Relaxed structures: Sn2GeSeTe2

Films of Sn2GeSeTe2 with (11-20) faces were cut to different thicknesses. Each has the bulk's composition, and bare surfaces. The in-plane lattice was held at the bulk's, and all atoms relaxed.

Sn2GeSeTe2 (P3m1), relaxed in PBEsol (GPAW):
{"group": "P3m1", "cell": {"a": 4.262, "c": 10.567}, "sites": [["Ge", "1a", 0, 0, 0.5058], ["Se", "1b", "1/3", "2/3", 0.6622], ["Sn", "1b", "1/3", "2/3", 0.1658], ["Sn", "1c", "2/3", "1/3", 0.8032], ["Te", "1a", 0, 0, 0.9993], ["Te", "1c", "2/3", "1/3", 0.3637]]}

The (11-20) surface of Sn2GeSeTe2 (P3m1), 4.3 Å film, relaxed in PBEsol (GPAW):
12
Lattice="10.5679 0 0 0 7.3819 0 0 0 15.135" pbc="T T F"
Te 0.051 3.64 6.533
Te 6.824 6.077 6.473
Sn 1.962 6.253 6.614
Sn 8.762 1.25 6.747
Se 3.593 1.202 6.772
Ge 5.228 3.724 6.813
Ge 5.228 0.033 8.322
Se 3.593 4.893 8.363
Sn 8.762 4.941 8.388
Sn 1.962 2.562 8.521
Te 0.051 7.331 8.602
Te 6.824 2.386 8.662

The (11-20) surface of Sn2GeSeTe2 (P3m1), 6.4 Å film, relaxed in PBEsol (GPAW):
18
Lattice="10.5679 0 0 0 7.3819 0 0 0 17.2701" pbc="T T F"
Te 10.473 3.604 6.473
Sn 2.146 6.349 6.526
Sn 8.933 1.318 6.577
Te 6.752 5.998 6.558
Se 3.556 1.099 6.741
Ge 5.247 3.947 6.843
Te 6.885 2.342 8.635
Sn 1.846 2.442 8.635
Sn 8.721 4.834 8.635
Se 3.516 4.952 8.635
Te 0.097 7.249 8.635
Ge 5.117 7.368 8.635
Ge 5.247 3.947 10.427
Se 3.556 1.099 10.529
Sn 8.933 1.318 10.693
Te 6.752 5.998 10.713
Sn 2.146 6.349 10.744
Te 10.473 3.604 10.797

The (11-20) surface of Sn2GeSeTe2 (P3m1), 8.5 Å film, relaxed in PBEsol (GPAW):
24
Lattice="10.5679 0 0 0 7.3819 0 0 0 19.4051" pbc="T T F"
Te 0.042 3.623 6.336
Te 6.742 6.082 6.448
Sn 8.796 1.304 6.634
Se 3.611 1.148 6.659
Sn 2.082 6.231 6.703
Ge 5.191 3.821 6.91
Ge 5.205 0.04 8.345
Sn 8.782 4.905 8.29
Sn 1.929 2.521 8.381
Te 6.86 2.374 8.639
Se 3.589 4.897 8.624
Te 0.01 7.345 8.583
Se 3.589 1.206 10.781
Te 0.01 3.654 10.822
Te 6.86 6.065 10.766
Sn 1.929 6.212 11.024
Sn 8.782 1.214 11.115
Ge 5.205 3.731 11.06
Ge 5.191 0.131 12.495
Sn 2.082 2.541 12.702
Se 3.611 4.839 12.746
Sn 8.796 4.995 12.771
Te 6.742 2.391 12.958
Te 0.042 7.314 13.069
